ScTe2 (Immm)

The starting structure is a calculated one from the Alexandria database (agm003198729).

How was it computed?
PBEsol: plane-wave DFT, gave the structure
HSE06: hybrid DFT, at the PBEsol geometry
PET-OMAD-S: machine-learned potential, relaxed for itself
r2SCAN: meta-GGA DFT, relaxed for itself

Computing times, on virtual CPUs of a shared AMD EPYC server
Method | k-points | One run
PBEsol | 10×10×10 | 1.9 min on 1 CPU
r2SCAN | 10×10×10 | 59 s on 2 CPUs
HSE06 | 10×10×10 | 74 s on 16 CPUs
HISS | 10×10×10 | 69 s on 16 CPUs
PET-OMAD-S | n/a | under 1 s on 1 CPU
One run is the wall time to compute the 6-atom cell from scratch, at fixed geometry with those k-points, plus any analysis of its bands, orbitals and charges, which differs between methods.

HSE06 tends to make a metal's bands too wide and its moments too large, so a GGA is often nearer to measurement. The density of states is a broadened average over interpolated bands, and can be 20% or more from the value at the Fermi level itself.

Where are the atoms?
The crystal is orthorhombic (Immm). Its primitive cell in POSCAR format:
ScTe2
1.0
-3.8888 0 0
0 5.9189 0
1.9444 -2.9595 -6.7585
Sc Te
2 4
Direct
0.6326 0.6326 0.2653
0.3674 0.3674 0.7347
0 0.2507 0
0 0.7493 0
0.2894 0.7894 0.5788
0.7106 0.2106 0.4212

What does the calculation predict?
Property | PBEsol | HSE06 | PET-OMAD-S | r2SCAN
Formation energy (eV/atom) | −1.028 | n/a | −1.030 | −1.129
Volume per atom (Å³) | 25.93 | n/a | 25.96 | 27.49
Bulk modulus (GPa) | 58 | n/a | 54 | 52
Density of states at E_F (states/eV per atom) | 0.35 | 0.26 | n/a | 0.30
Shear modulus (GPa) | 33 | n/a | 29 | 28
Debye temperature from elasticity (K) | 255 | n/a | 238 | 236
Highest phonon at Γ (cm⁻¹) | 237 | n/a | 234 | 239

It has no band gap in PBEsol, and the states at the Fermi level are mainly Te p and Sc d. It has none in HSE06 or HISS either.

What is known of its stability?
At 0 K, PBEsol finds no imaginary vibration at the zone centre.